Orthorhombic BaSnS3 from first principles

BaSnS3 was built from BaBiO3 (C2/m) by replacing Bi by Sn, then replacing O by S.

How was it computed?
The geometry is from PBE (VASP, 520 eV cutoff) under symmetry constraints. Values from the machine-learned potential MACE-MPA-0 and SCAN (VASP) follow a separate relaxation.

Computing times, on virtual CPUs of a shared server
Method | k-points | One run
PBE (VASP) | 6×6×6 | 4.7 min on 2 CPUs
SCAN (VASP) | 6×6×6 | 2.6 min on 16 CPUs
MACE-MPA-0 | n/a | under 1 s on 1 CPU
One run is the wall time to compute the 10-atom cell from scratch, at fixed geometry with those k-points, plus any analysis of its bands, orbitals and charges, which differs between methods.

A machine-learned potential finds that this structure, once disturbed, distorts and gains at least 40 meV per atom. The formation energy's elemental references include the S8 molecule.

Where are the atoms?
data_BaSnS3
_symmetry_space_group_name_H-M 'Imma'
_symmetry_Int_Tables_number 74
_cell_length_a 7.071
_cell_length_b 10.082
_cell_length_c 7.317
_cell_angle_alpha 90
_cell_angle_beta 90
_cell_angle_gamma 90
loop_
_atom_site_label
_atom_site_fract_x
_atom_site_fract_y
_atom_site_fract_z
S1 0.25 0.0521 0.75
S2 0 0.25 0.0813
Ba1 0 0.25 0.5092
Sn1 0 0 0

Ba has 5 S at 3.13 to 3.20 Å; Sn has 6 S at 2.59 to 2.60 Å.

What does the calculation predict?
Property | Method and value
Band gap (eV) | PBE gives 0.03, SCAN gives 0.14
Formation energy (eV/atom) | PBE gives −1.011, MACE-MPA-0 gives −0.998
Volume per atom (Å³) | PBE gives 26.08, MACE-MPA-0 gives 25.90, SCAN gives 25.37

What is known of its stability?
At 0 K, MACE-MPA-0 finds it unstable against strain.